Relaxed structures: LaAs

The amount of Sn in LaAs was varied, by putting it in place of one As atom in cells of 32, 16 and 8 atoms. In each cell the atoms and the lattice relaxed.

Sn substituting for As in LaAs (Fm-3m), 6.25% Sn, relaxed in PBEsol:
{"group": "Im-3m", "cell": {"a": 12.26}, "sites": [["As", "6b", 0, 0, 0.5], ["As", "24h", 0, 0.2504, 0.2504], ["La", "8c", 0.25, 0.25, 0.25], ["La", "12d", 0, 0.25, 0.5], ["La", "12e", 0, 0, 0.2577], ["Sn", "2a", 0, 0, 0]]}

Sn substituting for As in LaAs (Fm-3m), 12.5% Sn, relaxed in PBEsol:
{"group": "Fm-3m", "cell": {"a": 12.303}, "sites": [["As", "4a", 0, 0, 0], ["As", "24d", 0, 0.25, 0.25], ["La", "8c", 0.25, 0.25, 0.25], ["La", "24e", 0, 0, 0.2441], ["Sn", "4b", 0, 0, 0.5]]}

Sn substituting for As in LaAs (Fm-3m), 25% Sn, relaxed in PBEsol:
{"group": "Pm-3m", "cell": {"a": 6.2}, "sites": [["As", "3d", 0, 0, 0.5], ["La", "1a", 0, 0, 0], ["La", "3c", 0, 0.5, 0.5], ["Sn", "1b", 0.5, 0.5, 0.5]]}
